Relaxed structures: Na2AcBiSe4

In Na2AcBiSe4, one Ac atom in 4 was replaced by Ba or Hf. All runs used one cell of 32 atoms, in which the atoms and the lattice relaxed.

Na2AcBiSe4 (P2/m), relaxed in r2SCAN+rVV10:
{"group": "P2/m", "cell": {"a": 7.378, "b": 4.34, "c": 7.487, "beta": 109.84}, "sites": [["Ac", "1g", 0.5, 0, 0.5], ["Bi", "1e", 0.5, 0.5, 0], ["Na", "1a", 0, 0, 0], ["Na", "1f", 0, 0.5, 0.5], ["Se", "2m", 0.2558, 0, 0.7633], ["Se", "2n", 0.251, 0.5, 0.2389]]}

Ba substituting for Ac in Na2AcBiSe4 (P2/m), 1 in 4, relaxed in r2SCAN:
{"group": "C2/m", "cell": {"a": 17.252, "b": 8.734, "c": 12.245, "beta": 90.84}, "sites": [["Ac", "2b", 0, 0.5, 0], ["Ac", "4i", 0.2494, 0, 0.5001], ["Ba", "2a", 0, 0, 0], ["Bi", "8j", 0.1254, 0.2484, 0.754], ["Na", "2c", 0, 0, 0.5], ["Na", "2d", 0, 0.5, 0.5], ["Na", "4i", 0.2478, 0, 0.0019], ["Na", "8j", 0.1242, 0.2477, 0.2505], ["Se", "4i", 0.0062, 0.5, 0.7468], ["Se", "4i", 0.0097, 0, 0.7394], ["Se", "4i", 0.2441, 0, 0.7546], ["Se", "4i", 0.2466, 0.5, 0.7524], ["Se", "8j", 0.1237, 0.2513, 0.5055], ["Se", "8j", 0.1304, 0.2579, 0.9889]]}

Ba substituting for Ac in Na2AcBiSe4 (P2/m), 1 in 4, relaxed in PBEsol:
{"group": "C2/m", "cell": {"a": 17.07, "b": 8.663, "c": 12.132, "beta": 90.86}, "sites": [["Ac", "2b", 0, 0.5, 0], ["Ac", "4i", 0.2494, 0, 0.5003], ["Ba", "2a", 0, 0, 0], ["Bi", "8j", 0.1251, 0.2486, 0.7529], ["Na", "2c", 0, 0, 0.5], ["Na", "2d", 0, 0.5, 0.5], ["Na", "4i", 0.2476, 0, 0.0016], ["Na", "8j", 0.1244, 0.2477, 0.2495], ["Se", "4i", 0.0059, 0.5, 0.7467], ["Se", "4i", 0.0087, 0, 0.7396], ["Se", "4i", 0.2442, 0, 0.7541], ["Se", "4i", 0.246, 0.5, 0.752], ["Se", "8j", 0.1238, 0.2513, 0.506], ["Se", "8j", 0.1303, 0.2579, 0.9897]]}

Ba substituting for Ac in Na2AcBiSe4 (P2/m), 1 in 4, relaxed in r2SCAN+rVV10:
{"group": "C2/m", "cell": {"a": 17.101, "b": 8.686, "c": 12.16, "beta": 91.14}, "sites": [["Ac", "2b", 0, 0.5, 0], ["Ac", "4i", 0.2495, 0, 0.5002], ["Ba", "2a", 0, 0, 0], ["Bi", "8j", 0.1254, 0.2485, 0.7538], ["Na", "2c", 0, 0, 0.5], ["Na", "2d", 0, 0.5, 0.5], ["Na", "4i", 0.2475, 0, 0.0018], ["Na", "8j", 0.1241, 0.2476, 0.2496], ["Se", "4i", 0.0053, 0.5, 0.7458], ["Se", "4i", 0.0085, 0, 0.7388], ["Se", "4i", 0.2451, 0, 0.7554], ["Se", "4i", 0.2472, 0.5, 0.7533], ["Se", "8j", 0.1227, 0.2512, 0.5049], ["Se", "8j", 0.1312, 0.2578, 0.9902]]}

Hf substituting for Ac in Na2AcBiSe4 (P2/m), 1 in 4, relaxed in r2SCAN:
{"group": "C2/m", "cell": {"a": 17.006, "b": 8.757, "c": 12.07, "beta": 90.32}, "sites": [["Ac", "2b", 0, 0.5, 0], ["Ac", "4i", 0.2474, 0.5, 0.4991], ["Bi", "8j", 0.1232, 0.2476, 0.2486], ["Hf", "2a", 0, 0, 0], ["Na", "2c", 0, 0, 0.5], ["Na", "2d", 0, 0.5, 0.5], ["Na", "4i", 0.2459, 0, 0.0019], ["Na", "8j", 0.1248, 0.2476, 0.7517], ["Se", "4i", 0.001, 0, 0.2242], ["Se", "4i", 0.0047, 0.5, 0.2534], ["Se", "4i", 0.2392, 0.5, 0.2416], ["Se", "4i", 0.2453, 0, 0.2458], ["Se", "8j", 0.1135, 0.2218, 0.0026], ["Se", "8j", 0.1219, 0.245, 0.4937]]}

Hf substituting for Ac in Na2AcBiSe4 (P2/m), 1 in 4, relaxed in PBEsol:
{"group": "C2/m", "cell": {"a": 16.859, "b": 8.662, "c": 11.984, "beta": 90.44}, "sites": [["Ac", "2b", 0, 0.5, 0], ["Ac", "4i", 0.2475, 0.5, 0.4985], ["Bi", "8j", 0.1231, 0.2475, 0.2484], ["Hf", "2a", 0, 0, 0], ["Na", "2c", 0, 0, 0.5], ["Na", "2d", 0, 0.5, 0.5], ["Na", "4i", 0.2479, 0, 0.0023], ["Na", "8j", 0.1252, 0.2481, 0.7515], ["Se", "4i", 0.0011, 0, 0.2244], ["Se", "4i", 0.0043, 0.5, 0.2531], ["Se", "4i", 0.2396, 0.5, 0.2418], ["Se", "4i", 0.2451, 0, 0.2466], ["Se", "8j", 0.1136, 0.2222, 0.0029], ["Se", "8j", 0.1221, 0.2453, 0.4933]]}

Hf substituting for Ac in Na2AcBiSe4 (P2/m), 1 in 4, relaxed in r2SCAN+rVV10:
{"group": "C2/m", "cell": {"a": 16.837, "b": 8.709, "c": 11.998, "beta": 90.05}, "sites": [["Ac", "2b", 0, 0.5, 0], ["Ac", "4i", 0.2474, 0.5, 0.4989], ["Bi", "8j", 0.1231, 0.2475, 0.2487], ["Hf", "2a", 0, 0, 0], ["Na", "2c", 0, 0, 0.5], ["Na", "2d", 0, 0.5, 0.5], ["Na", "4i", 0.2481, 0, 0.0022], ["Na", "8j", 0.1251, 0.2477, 0.7516], ["Se", "4i", 0.0002, 0, 0.2252], ["Se", "4i", 0.0036, 0.5, 0.2542], ["Se", "4i", 0.2402, 0.5, 0.2409], ["Se", "4i", 0.2463, 0, 0.2452], ["Se", "8j", 0.1147, 0.222, 0.0021], ["Se", "8j", 0.1209, 0.2451, 0.4945]]}
